Ta3NbV2C6 (Pm)

Ta3NbV2C6 was modelled from Ta3NbTi2C6 (Pm; itself made from TaC by substitution) by replacing Ti by V.

Method
We optimised the atoms and lattice with plane-wave PBE in GPAW, keeping the symmetry. For comparison we relaxed it with the machine-learned potential PET-MAD-S 1.6.

Computing times, on virtual CPUs of a shared server
Method | k-points | One run
PBE (GPAW) | 6×10×4 | 3.4 min on 6 CPUs
LAK (VASP) | 6×10×4 | not given
PET-MAD-S 1.6 | n/a | under 1 s on 1 CPU
One run is the wall time to compute the 12-atom cell from scratch, at fixed geometry with those k-points, plus any analysis of its bands, orbitals and charges, which differs between methods.

The density of states is a broadened average over interpolated bands, and can be 20% or more from the value at the Fermi level itself. The formation energy's elemental references include diamond-cubic C.

Structure
The crystal is monoclinic, Pm (No. 6), with a = 5.386 Å, b = 3.107 Å, c = 7.595 Å, β = 90.2°. Its sites are C 1a (0.336, 0, 0.829), 1b (0.510, 1/2, 0.504), 1a (0.673, 0, 0.174), 1b (0.830, 1/2, 0.827), 1a (0.989, 0, 0.496), 1b (0.162, 1/2, 0.171); V 1a (0.670, 0, 0.661), 1b (0.827, 1/2, 0.341); Nb 1b (0.506, 1/2, 0.995); Ta 1a (0.995, 0, 0.004), 1b (0.162, 1/2, 0.664), 1a (0.339, 0, 0.334).

Properties
Method | Formation energy (eV/atom) | Volume per atom (Å³) | Bulk modulus (GPa) | Density of states within 0.4 eV of E_F (states/eV per atom)
PBE | −0.566 | 10.59 | n/a | 0.43
PET-MAD-S 1.6 | −0.673 | 10.46 | 232 | n/a

It has no band gap in PBE, and the states at the Fermi level are mainly V d and Ta d.

Stability
At 0 K, PET-MAD-S 1.6 finds no imaginary vibration in a supercell of 48 atoms.